Relaxed structures: YSc4In3N8

In YSc4In3N8, one N atom in 16 (next to 4 In and 2 Sc) was replaced by C, O or P. All runs used one cell of 32 atoms, in which the atoms and the lattice relaxed.

YSc4In3N8 (P2/m), relaxed in r2SCAN:
{"group": "P2/m", "cell": {"a": 7.919, "b": 3.273, "c": 8.033, "beta": 109.53}, "sites": [["In", "1d", 0.5, 0, 0], ["In", "2n", 0.3771, 0.5, 0.6253], ["N", "1a", 0, 0, 0], ["N", "1g", 0.5, 0, 0.5], ["N", "2m", 0.251, 0, 0.7583], ["N", "2n", 0.1223, 0.5, 0.3592], ["N", "2n", 0.3656, 0.5, 0.1264], ["Sc", "2m", 0.2504, 0, 0.2462], ["Sc", "2n", 0.1252, 0.5, 0.881], ["Y", "1c", 0, 0, 0.5]]}

YSc4In3N8 (P2/m), relaxed in PBEsol:
{"group": "P2/m", "cell": {"a": 7.867, "b": 3.258, "c": 7.998, "beta": 109.5}, "sites": [["In", "1d", 0.5, 0, 0], ["In", "2n", 0.3761, 0.5, 0.6247], ["N", "1a", 0, 0, 0], ["N", "1g", 0.5, 0, 0.5], ["N", "2m", 0.2498, 0, 0.7585], ["N", "2n", 0.1209, 0.5, 0.358], ["N", "2n", 0.3642, 0.5, 0.1266], ["Sc", "2m", 0.2504, 0, 0.2456], ["Sc", "2n", 0.1247, 0.5, 0.8807], ["Y", "1c", 0, 0, 0.5]]}

YSc4In3N8 (P2/m), relaxed in r2SCAN+D3(BJ)-ATM:
{"group": "P2/m", "cell": {"a": 7.899, "b": 3.265, "c": 8.014, "beta": 109.52}, "sites": [["In", "1d", 0.5, 0, 0], ["In", "2n", 0.3769, 0.5, 0.6252], ["N", "1a", 0, 0, 0], ["N", "1g", 0.5, 0, 0.5], ["N", "2m", 0.2509, 0, 0.7583], ["N", "2n", 0.1224, 0.5, 0.3592], ["N", "2n", 0.3657, 0.5, 0.1264], ["Sc", "2m", 0.2506, 0, 0.2462], ["Sc", "2n", 0.1252, 0.5, 0.8809], ["Y", "1c", 0, 0, 0.5]]}

YSc4In3N8 (P2/m), relaxed in HISS:
{"group": "P2/m", "cell": {"a": 7.873, "b": 3.25, "c": 7.974, "beta": 109.64}, "sites": [["In", "1d", 0.5, 0, 0], ["In", "2n", 0.3771, 0.5, 0.6256], ["N", "1a", 0, 0, 0], ["N", "1g", 0.5, 0, 0.5], ["N", "2m", 0.252, 0, 0.7585], ["N", "2n", 0.1242, 0.5, 0.3611], ["N", "2n", 0.3673, 0.5, 0.1267], ["Sc", "2m", 0.2515, 0, 0.2477], ["Sc", "2n", 0.1259, 0.5, 0.8816], ["Y", "1c", 0, 0, 0.5]]}

YSc4In3N8 (P2/m), relaxed in HSE06:
{"group": "P2/m", "cell": {"a": 7.899, "b": 3.264, "c": 8.008, "beta": 109.59}, "sites": [["In", "1d", 0.5, 0, 0], ["In", "2n", 0.3769, 0.5, 0.6254], ["N", "1a", 0, 0, 0], ["N", "1g", 0.5, 0, 0.5], ["N", "2m", 0.251, 0, 0.7585], ["N", "2n", 0.1228, 0.5, 0.3599], ["N", "2n", 0.3658, 0.5, 0.1266], ["Sc", "2m", 0.2508, 0, 0.2469], ["Sc", "2n", 0.1254, 0.5, 0.8812], ["Y", "1c", 0, 0, 0.5]]}

C substituting for N (next to 4 In and 2 Sc) in YSc4In3N8 (P2/m), 1 in 16, spin-polarized, relaxed in r2SCAN:
{"group": "C2/m", "cell": {"a": 15.875, "b": 6.533, "c": 8.068, "beta": 108.99}, "sites": [["C", "2d", 0, 0.5, 0.5], ["In", "2a", 0, 0, 0], ["In", "2b", 0, 0.5, 0], ["In", "8j", 0.0609, 0.2512, 0.3733], ["N", "2c", 0, 0, 0.5], ["N", "4i", 0.1236, 0, 0.2447], ["N", "4i", 0.1259, 0.5, 0.24], ["N", "4i", 0.2498, 0, 0.9999], ["N", "8j", 0.0682, 0.2487, 0.8775], ["N", "8j", 0.1905, 0.2492, 0.6441], ["Sc", "4i", 0.1256, 0, 0.7555], ["Sc", "4i", 0.1272, 0.5, 0.7586], ["Sc", "8j", 0.1872, 0.2509, 0.1202], ["Y", "4i", 0.2499, 0.5, 0.4995]]}

C substituting for N (next to 4 In and 2 Sc) in YSc4In3N8 (P2/m), 1 in 16, spin-polarized, relaxed in PBEsol:
{"group": "C2/m", "cell": {"a": 15.761, "b": 6.5, "c": 8.035, "beta": 108.89}, "sites": [["C", "2c", 0, 0, 0.5], ["In", "2a", 0, 0, 0], ["In", "2b", 0, 0.5, 0], ["In", "8j", 0.0613, 0.2483, 0.3744], ["N", "2d", 0, 0.5, 0.5], ["N", "4i", 0.1241, 0.5, 0.2449], ["N", "4i", 0.1265, 0, 0.2401], ["N", "4i", 0.2496, 0.5, 0.9996], ["N", "8j", 0.069, 0.2513, 0.8776], ["N", "8j", 0.1912, 0.2509, 0.6452], ["Sc", "4i", 0.1256, 0.5, 0.7562], ["Sc", "4i", 0.1267, 0, 0.7585], ["Sc", "8j", 0.1875, 0.2492, 0.1204], ["Y", "4i", 0.2499, 0, 0.4995]]}

C substituting for N (next to 4 In and 2 Sc) in YSc4In3N8 (P2/m), 1 in 16, spin-polarized, relaxed in r2SCAN+D3(BJ)-ATM:
{"group": "C2/m", "cell": {"a": 15.83, "b": 6.519, "c": 8.049, "beta": 109.02}, "sites": [["C", "2d", 0, 0.5, 0.5], ["In", "2a", 0, 0, 0], ["In", "2b", 0, 0.5, 0], ["In", "8j", 0.061, 0.2512, 0.3735], ["N", "2c", 0, 0, 0.5], ["N", "4i", 0.1237, 0, 0.2446], ["N", "4i", 0.1259, 0.5, 0.2399], ["N", "4i", 0.2499, 0, 0], ["N", "8j", 0.0682, 0.2487, 0.8774], ["N", "8j", 0.1904, 0.2492, 0.6439], ["Sc", "4i", 0.1254, 0, 0.7552], ["Sc", "4i", 0.1272, 0.5, 0.759], ["Sc", "8j", 0.1872, 0.2508, 0.1202], ["Y", "4i", 0.2498, 0.5, 0.4995]]}

C substituting for N (next to 4 In and 2 Sc) in YSc4In3N8 (P2/m), 1 in 16, spin-polarized, relaxed in HSE06:
{"group": "C2/m", "cell": {"a": 15.829, "b": 6.513, "c": 8.046, "beta": 109.03}, "sites": [["C", "2d", 0, 0.5, 0.5], ["In", "2a", 0, 0, 0], ["In", "2b", 0, 0.5, 0], ["In", "8j", 0.0611, 0.2512, 0.3728], ["N", "2c", 0, 0, 0.5], ["N", "4i", 0.1236, 0, 0.2446], ["N", "4i", 0.1259, 0.5, 0.2401], ["N", "4i", 0.2498, 0, 0], ["N", "8j", 0.0682, 0.2486, 0.8776], ["N", "8j", 0.1902, 0.2493, 0.6432], ["Sc", "4i", 0.1254, 0, 0.7547], ["Sc", "4i", 0.1272, 0.5, 0.7587], ["Sc", "8j", 0.1871, 0.2508, 0.1199], ["Y", "4i", 0.2498, 0.5, 0.4995]]}

O substituting for N (next to 4 In and 2 Sc) in YSc4In3N8 (P2/m), 1 in 16, relaxed in r2SCAN:
{"group": "C2/m", "cell": {"a": 15.886, "b": 6.55, "c": 8.029, "beta": 110.12}, "sites": [["In", "2a", 0, 0, 0], ["In", "2b", 0, 0.5, 0], ["In", "8j", 0.063, 0.2449, 0.3714], ["N", "2c", 0, 0, 0.5], ["N", "4i", 0.1228, 0.5, 0.2441], ["N", "4i", 0.1247, 0, 0.2406], ["N", "4i", 0.2493, 0.5, 0.999], ["N", "8j", 0.0659, 0.2513, 0.871], ["N", "8j", 0.1865, 0.2511, 0.6386], ["O", "2d", 0, 0.5, 0.5], ["Sc", "4i", 0.1254, 0, 0.7519], ["Sc", "4i", 0.1282, 0.5, 0.7587], ["Sc", "8j", 0.1881, 0.2494, 0.118], ["Y", "4i", 0.249, 0.5, 0.4998]]}

O substituting for N (next to 4 In and 2 Sc) in YSc4In3N8 (P2/m), 1 in 16, relaxed in PBEsol:
{"group": "C2/m", "cell": {"a": 15.789, "b": 6.518, "c": 7.993, "beta": 110.12}, "sites": [["In", "2a", 0, 0, 0], ["In", "2b", 0, 0.5, 0], ["In", "8j", 0.0634, 0.2552, 0.3719], ["N", "2d", 0, 0.5, 0.5], ["N", "4i", 0.1234, 0, 0.2438], ["N", "4i", 0.1254, 0.5, 0.2405], ["N", "4i", 0.2493, 0, 0.999], ["N", "8j", 0.0666, 0.2487, 0.8708], ["N", "8j", 0.1873, 0.2489, 0.64], ["O", "2c", 0, 0, 0.5], ["Sc", "4i", 0.1255, 0.5, 0.7525], ["Sc", "4i", 0.1282, 0, 0.759], ["Sc", "8j", 0.1882, 0.2505, 0.1183], ["Y", "4i", 0.249, 0, 0.4998]]}

O substituting for N (next to 4 In and 2 Sc) in YSc4In3N8 (P2/m), 1 in 16, relaxed in r2SCAN+D3(BJ)-ATM:
{"group": "C2/m", "cell": {"a": 15.845, "b": 6.533, "c": 8.009, "beta": 110.1}, "sites": [["In", "2a", 0, 0, 0], ["In", "2b", 0, 0.5, 0], ["In", "8j", 0.063, 0.2449, 0.3715], ["N", "2c", 0, 0, 0.5], ["N", "4i", 0.1228, 0.5, 0.2442], ["N", "4i", 0.1248, 0, 0.2406], ["N", "4i", 0.2493, 0.5, 0.999], ["N", "8j", 0.0659, 0.2513, 0.871], ["N", "8j", 0.1865, 0.251, 0.6386], ["O", "2d", 0, 0.5, 0.5], ["Sc", "4i", 0.1253, 0, 0.752], ["Sc", "4i", 0.1281, 0.5, 0.7587], ["Sc", "8j", 0.188, 0.2494, 0.1181], ["Y", "4i", 0.2491, 0.5, 0.4998]]}

O substituting for N (next to 4 In and 2 Sc) in YSc4In3N8 (P2/m), 1 in 16, relaxed in HSE06:
{"group": "C2/m", "cell": {"a": 15.843, "b": 6.529, "c": 8.003, "beta": 110.12}, "sites": [["In", "2a", 0, 0, 0], ["In", "2b", 0, 0.5, 0], ["In", "8j", 0.0632, 0.2446, 0.3712], ["N", "2c", 0, 0, 0.5], ["N", "4i", 0.1227, 0.5, 0.2439], ["N", "4i", 0.1247, 0, 0.2403], ["N", "4i", 0.2493, 0.5, 0.9991], ["N", "8j", 0.0658, 0.2513, 0.8708], ["N", "8j", 0.1863, 0.2511, 0.6378], ["O", "2d", 0, 0.5, 0.5], ["Sc", "4i", 0.1252, 0, 0.7515], ["Sc", "4i", 0.1279, 0.5, 0.7582], ["Sc", "8j", 0.188, 0.2494, 0.1179], ["Y", "4i", 0.249, 0.5, 0.4997]]}

P substituting for N (next to 4 In and 2 Sc) in YSc4In3N8 (P2/m), 1 in 16, relaxed in r2SCAN:
{"group": "C2/m", "cell": {"a": 15.984, "b": 6.612, "c": 8.149, "beta": 108.35}, "sites": [["In", "2a", 0, 0, 0], ["In", "2b", 0, 0.5, 0], ["In", "8j", 0.0621, 0.2651, 0.3612], ["N", "2d", 0, 0.5, 0.5], ["N", "4i", 0.1254, 0.5, 0.2438], ["N", "4i", 0.1255, 0, 0.2372], ["N", "4i", 0.2496, 0.5, 0.9993], ["N", "8j", 0.0686, 0.2533, 0.8807], ["N", "8j", 0.1938, 0.2532, 0.6483], ["P", "2c", 0, 0, 0.5], ["Sc", "4i", 0.1269, 0.5, 0.7538], ["Sc", "4i", 0.1347, 0, 0.7755], ["Sc", "8j", 0.1875, 0.2484, 0.1218], ["Y", "4i", 0.2454, 0, 0.4961]]}

P substituting for N (next to 4 In and 2 Sc) in YSc4In3N8 (P2/m), 1 in 16, relaxed in PBEsol:
{"group": "C2/m", "cell": {"a": 15.875, "b": 6.582, "c": 8.107, "beta": 108.32}, "sites": [["In", "2a", 0, 0, 0], ["In", "2b", 0, 0.5, 0], ["In", "8j", 0.0632, 0.2349, 0.3624], ["N", "2c", 0, 0, 0.5], ["N", "4i", 0.1262, 0.5, 0.2372], ["N", "4i", 0.1264, 0, 0.2432], ["N", "4i", 0.2495, 0, 0.9993], ["N", "8j", 0.0693, 0.2469, 0.8803], ["N", "8j", 0.1939, 0.2466, 0.6485], ["P", "2d", 0, 0.5, 0.5], ["Sc", "4i", 0.1264, 0, 0.7538], ["Sc", "4i", 0.1344, 0.5, 0.7766], ["Sc", "8j", 0.1879, 0.2513, 0.122], ["Y", "4i", 0.2452, 0.5, 0.4961]]}

P substituting for N (next to 4 In and 2 Sc) in YSc4In3N8 (P2/m), 1 in 16, relaxed in r2SCAN+D3(BJ)-ATM:
{"group": "C2/m", "cell": {"a": 15.94, "b": 6.596, "c": 8.126, "beta": 108.4}, "sites": [["In", "2a", 0, 0, 0], ["In", "2b", 0, 0.5, 0], ["In", "8j", 0.0625, 0.235, 0.3618], ["N", "2c", 0, 0, 0.5], ["N", "4i", 0.1255, 0.5, 0.2372], ["N", "4i", 0.1256, 0, 0.2436], ["N", "4i", 0.2495, 0, 0.9992], ["N", "8j", 0.0685, 0.2467, 0.8805], ["N", "8j", 0.1935, 0.2468, 0.6478], ["P", "2d", 0, 0.5, 0.5], ["Sc", "4i", 0.1266, 0, 0.7534], ["Sc", "4i", 0.1345, 0.5, 0.7754], ["Sc", "8j", 0.1876, 0.2515, 0.1217], ["Y", "4i", 0.2454, 0.5, 0.4962]]}

P substituting for N (next to 4 In and 2 Sc) in YSc4In3N8 (P2/m), 1 in 16, relaxed in HISS:
{"group": "C2/m", "cell": {"a": 15.897, "b": 6.563, "c": 8.092, "beta": 108.46}, "sites": [["In", "2a", 0, 0, 0], ["In", "2b", 0, 0.5, 0], ["In", "8j", 0.0618, 0.2649, 0.3606], ["N", "2d", 0, 0.5, 0.5], ["N", "4i", 0.1246, 0, 0.2372], ["N", "4i", 0.1247, 0.5, 0.2443], ["N", "4i", 0.2496, 0.5, 0.9994], ["N", "8j", 0.0678, 0.2536, 0.8807], ["N", "8j", 0.1931, 0.2529, 0.647], ["P", "2c", 0, 0, 0.5], ["Sc", "4i", 0.1266, 0.5, 0.7525], ["Sc", "4i", 0.1347, 0, 0.7737], ["Sc", "8j", 0.187, 0.2485, 0.1211], ["Y", "4i", 0.2456, 0, 0.496]]}

P substituting for N (next to 4 In and 2 Sc) in YSc4In3N8 (P2/m), 1 in 16, relaxed in HSE06:
{"group": "C2/m", "cell": {"a": 15.947, "b": 6.591, "c": 8.123, "beta": 108.4}, "sites": [["In", "2a", 0, 0, 0], ["In", "2b", 0, 0.5, 0], ["In", "8j", 0.0622, 0.2349, 0.361], ["N", "2c", 0, 0, 0.5], ["N", "4i", 0.1253, 0.5, 0.2373], ["N", "4i", 0.1254, 0, 0.2439], ["N", "4i", 0.2496, 0, 0.9994], ["N", "8j", 0.0685, 0.2466, 0.8807], ["N", "8j", 0.1936, 0.2469, 0.6477], ["P", "2d", 0, 0.5, 0.5], ["Sc", "4i", 0.1268, 0, 0.7532], ["Sc", "4i", 0.1348, 0.5, 0.7749], ["Sc", "8j", 0.1874, 0.2516, 0.1215], ["Y", "4i", 0.2454, 0.5, 0.496]]}
